Relaxed structures: NaTaN2

In NaTaN2, every Na atom was replaced by Li, Cu or Rb. Each began in the structure of NaTaN2, and the atoms and the lattice relaxed within its symmetry.

NaTaN2 (R-3m), relaxed in rSCAN (VASP):
{"group": "R-3m", "cell": {"a": 3.121, "c": 16.855}, "sites": [["N", "6c", 0, 0, 0.2687], ["Na", "3b", 0, 0, 0.5], ["Ta", "3a", 0, 0, 0]]}

LiTaN2 (R-3m), relaxed in r2SCAN (VASP):
{"group": "R-3m", "cell": {"a": 3.085, "c": 15.159}, "sites": [["Li", "3b", 0, 0, 0.5], ["N", "6c", 0, 0, 0.2605], ["Ta", "3a", 0, 0, 0]]}

LiTaN2 (R-3m), relaxed in PBEsol (Quantum ESPRESSO):
{"group": "R-3m", "cell": {"a": 3.069, "c": 15.066}, "sites": [["Li", "3b", 0, 0, 0.5], ["N", "6c", 0, 0, 0.26], ["Ta", "3a", 0, 0, 0]]}

LiTaN2 (R-3m), relaxed in rSCAN (VASP):
{"group": "R-3m", "cell": {"a": 3.083, "c": 15.132}, "sites": [["Li", "3b", 0, 0, 0.5], ["N", "6c", 0, 0, 0.2604], ["Ta", "3a", 0, 0, 0]]}

CuTaN2 (R-3m), unstable to distortion according to a learned potential, relaxed in r2SCAN (VASP):
{"group": "R-3m", "cell": {"a": 3.137, "c": 15.09}, "sites": [["Cu", "3b", 0, 0, 0.5], ["N", "6c", 0, 0, 0.2618], ["Ta", "3a", 0, 0, 0]]}

CuTaN2 (R-3m), unstable to distortion according to a learned potential, relaxed in PBEsol (Quantum ESPRESSO):
{"group": "R-3m", "cell": {"a": 3.128, "c": 14.71}, "sites": [["Cu", "3b", 0, 0, 0.5], ["N", "6c", 0, 0, 0.2601], ["Ta", "3a", 0, 0, 0]]}

CuTaN2 (R-3m), unstable to distortion according to a learned potential, relaxed in rSCAN (VASP):
{"group": "R-3m", "cell": {"a": 3.135, "c": 15.062}, "sites": [["Cu", "3b", 0, 0, 0.5], ["N", "6c", 0, 0, 0.2617], ["Ta", "3a", 0, 0, 0]]}

RbTaN2 (R-3m), unstable to distortion according to a learned potential, relaxed in PBEsol (Quantum ESPRESSO):
{"group": "R-3m", "cell": {"a": 3.162, "c": 19.732}, "sites": [["N", "6c", 0, 0, 0.2791], ["Rb", "3b", 0, 0, 0.5], ["Ta", "3a", 0, 0, 0]]}

RbTaN2 (R-3m), unstable to distortion according to a learned potential, relaxed in rSCAN (VASP):
{"group": "R-3m", "cell": {"a": 3.181, "c": 19.946}, "sites": [["N", "6c", 0, 0, 0.2799], ["Rb", "3b", 0, 0, 0.5], ["Ta", "3a", 0, 0, 0]]}

CuTaN2 (R-3m), held on the lattice of NaTaN2, relaxed in r2SCAN (VASP):
{"group": "R-3m", "cell": {"a": 3.124, "c": 16.882}, "sites": [["Cu", "3b", 0, 0, 0.5], ["N", "6c", 0, 0, 0.2679], ["Ta", "3a", 0, 0, 0]]}

CuTaN2 (R-3m), held on the lattice of NaTaN2, relaxed in PBEsol (Quantum ESPRESSO):
{"group": "R-3m", "cell": {"a": 3.11, "c": 16.926}, "sites": [["Cu", "3b", 0, 0, 0.5], ["N", "6c", 0, 0, 0.2677], ["Ta", "3a", 0, 0, 0]]}

CuTaN2 (R-3m), held on the lattice of NaTaN2, relaxed in rSCAN (VASP):
{"group": "R-3m", "cell": {"a": 3.121, "c": 16.855}, "sites": [["Cu", "3b", 0, 0, 0.5], ["N", "6c", 0, 0, 0.2679], ["Ta", "3a", 0, 0, 0]]}
